Relaxed structures: La2AgInSb4

In La2AgInSb4, every In atom was replaced by Zn, Ga or Pb. Each began in the structure of La2AgInSb4, and the atoms and the lattice relaxed within its symmetry.

La2AgInSb4 (P-4m2), unstable to distortion according to a learned potential, relaxed in PBE (VASP):
{"group": "P-4m2", "cell": {"a": 4.47, "c": 11.267}, "sites": [["Ag", "1b", 0.5, 0.5, 0], ["In", "1a", 0, 0, 0], ["La", "2g", 0, 0.5, 0.2764], ["Sb", "1c", 0.5, 0.5, 0.5], ["Sb", "1d", 0, 0, 0.5], ["Sb", "2g", 0, 0.5, 0.8071]]}

La2AgInSb4 (P-4m2), unstable to distortion according to a learned potential, relaxed in LAK (VASP):
{"group": "P-4m2", "cell": {"a": 4.521, "c": 11.756}, "sites": [["Ag", "1b", 0.5, 0.5, 0], ["In", "1a", 0, 0, 0], ["La", "2g", 0, 0.5, 0.2838], ["Sb", "1c", 0.5, 0.5, 0.5], ["Sb", "1d", 0, 0, 0.5], ["Sb", "2g", 0, 0.5, 0.8146]]}

La2AgInSb4 (P-4m2), unstable to distortion according to a learned potential, relaxed in LDA (CP2K):
{"group": "P-4m2", "cell": {"a": 4.382, "c": 10.958}, "sites": [["Ag", "1b", 0.5, 0.5, 0], ["In", "1a", 0, 0, 0], ["La", "2g", 0, 0.5, 0.2735], ["Sb", "1c", 0.5, 0.5, 0.5], ["Sb", "1d", 0, 0, 0.5], ["Sb", "2g", 0, 0.5, 0.8099]]}

La2AgZnSb4 (P-4m2), relaxed in LAK (VASP):
{"group": "P-4m2", "cell": {"a": 4.514, "c": 11.073}, "sites": [["Ag", "1b", 0.5, 0.5, 0], ["La", "2g", 0, 0.5, 0.2709], ["Sb", "1c", 0.5, 0.5, 0.5], ["Sb", "1d", 0, 0, 0.5], ["Sb", "2g", 0, 0.5, 0.8359], ["Zn", "1a", 0, 0, 0]]}

La2AgZnSb4 (P-4m2), relaxed in LDA (CP2K):
{"group": "P-4m2", "cell": {"a": 4.379, "c": 10.46}, "sites": [["Ag", "1b", 0.5, 0.5, 0], ["La", "2g", 0, 0.5, 0.2638], ["Sb", "1c", 0.5, 0.5, 0.5], ["Sb", "1d", 0, 0, 0.5], ["Sb", "2g", 0, 0.5, 0.8329], ["Zn", "1a", 0, 0, 0]]}

La2AgGaSb4 (P-4m2), unstable to distortion according to a learned potential, relaxed in LAK (VASP):
{"group": "P-4m2", "cell": {"a": 4.497, "c": 11.517}, "sites": [["Ag", "1b", 0.5, 0.5, 0], ["Ga", "1a", 0, 0, 0], ["La", "2g", 0, 0.5, 0.277], ["Sb", "1c", 0.5, 0.5, 0.5], ["Sb", "1d", 0, 0, 0.5], ["Sb", "2g", 0, 0.5, 0.8239]]}

La2AgGaSb4 (P-4m2), unstable to distortion according to a learned potential, relaxed in LDA (CP2K):
{"group": "P-4m2", "cell": {"a": 4.396, "c": 10.611}, "sites": [["Ag", "1b", 0.5, 0.5, 0], ["Ga", "1a", 0, 0, 0], ["La", "2g", 0, 0.5, 0.2671], ["Sb", "1c", 0.5, 0.5, 0.5], ["Sb", "1d", 0, 0, 0.5], ["Sb", "2g", 0, 0.5, 0.8216]]}

La2AgPbSb4 (P-4m2), unstable to distortion according to a learned potential, relaxed in LAK (VASP):
{"group": "P-4m2", "cell": {"a": 4.57, "c": 11.99}, "sites": [["Ag", "1b", 0.5, 0.5, 0], ["La", "2g", 0, 0.5, 0.2884], ["Pb", "1a", 0, 0, 0], ["Sb", "1c", 0.5, 0.5, 0.5], ["Sb", "1d", 0, 0, 0.5], ["Sb", "2g", 0, 0.5, 0.8081]]}

La2AgPbSb4 (P-4m2), unstable to distortion according to a learned potential, relaxed in LDA (CP2K):
{"group": "P-4m2", "cell": {"a": 4.417, "c": 11.163}, "sites": [["Ag", "1b", 0.5, 0.5, 0], ["La", "2g", 0, 0.5, 0.2777], ["Pb", "1a", 0, 0, 0], ["Sb", "1c", 0.5, 0.5, 0.5], ["Sb", "1d", 0, 0, 0.5], ["Sb", "2g", 0, 0.5, 0.8027]]}
